Magnetic moments of Tb3VB5C2 (Cmcm)

The starting structure is that of Tb3WB7 (Cmcm), with W replaced by V, and the B on one of its sites replaced by C.

VASP relaxed the atoms and the lattice in PBE, with PBE PAW potentials (B, C, V_pv, Tb_3), a 520 eV cutoff, Gaussian smearing of 0.1 eV and 8×8×3 k-points along the computed cell's own vectors. The spins are collinear and spin–orbit coupling is left out, so no moment has an orbital part. An atom's moment is the part within a sphere round it, so the atoms' moments needn't add up to the cell's.

Computing times, on virtual CPUs of a shared Intel Xeon server
Method | k-points | Work | Runs | Total CPU time
PBE (VASP) | 8×8×3 | 1 cell of 22 atoms, relaxed | 4 | 3 h
A total includes any relaxation, mostly from another method's geometry, and further runs for band edges, spin states, other properties or references, whose cells and meshes can differ.

A machine-learned potential finds that the relaxed structure, once disturbed, distorts and gains about 100 meV per atom or more. The 4f electrons of Tb are frozen in the core, as in Tb³⁺, so no computed moment includes theirs. By Hund's rules the free ion has 9 μB, from spin and orbit together, and a crystal's field can lower that. The PBE formation energy is against the pure elements, each relaxed by the same method, and has no fitted corrections. In a test on known compounds, such values lay typically 0.05 eV per atom from measured enthalpies, and over 0.18 in one case of ten. It doesn't show whether the crystal is stable against other compounds.

The crystal is orthorhombic, Cmcm (No. 63), with a = 3.545 Å, b = 15.299 Å, c = 9.271 Å. These and the sites are of the conventional cell, and the computed one has 22 atoms.

Element | Site | Position | Spin moment in PBE, without the 4f electrons of Tb (μB)
B | 8f | 0, 0.3635, 0.1465 | 0.00
B | 8f | 0, 0.4788, 0.0931 | 0.00
B | 4c | 0, 0.5423, 1/4 | 0.00
C | 8f | 0, 0.2758, 0.0448 | 0.00
V | 4c | 0, 0.0557, 3/4 | 0.04
Tb | 8f | 0, 0.1093, 0.0587 | 0.00
Tb | 4c | 0, 0.2479, 3/4 | 0.00

Property | Method and value
Net spin moment of the 22-atom cell, without the 4f electrons of Tb | PBE gives 0.12 μB
Formation energy | PBE gives −0.369 eV/atom
Volume | PBE gives 11.43 Å³ per atom

In PBE the state given has no atom with a moment of 0.1 μB or more, and no gap or one of under 0.1 eV. Its spins started with sizes of 2.5 μB on V. The crystal was first relaxed from a start with parallel spins, and one other pattern of signs was then tried at that geometry. That ended with much the same moments as the first. An order that wasn't tried may lie lower. The relaxation kept the symmetry of the atoms and their starting spins. Any distortions of under 0.02 Å were then averaged out.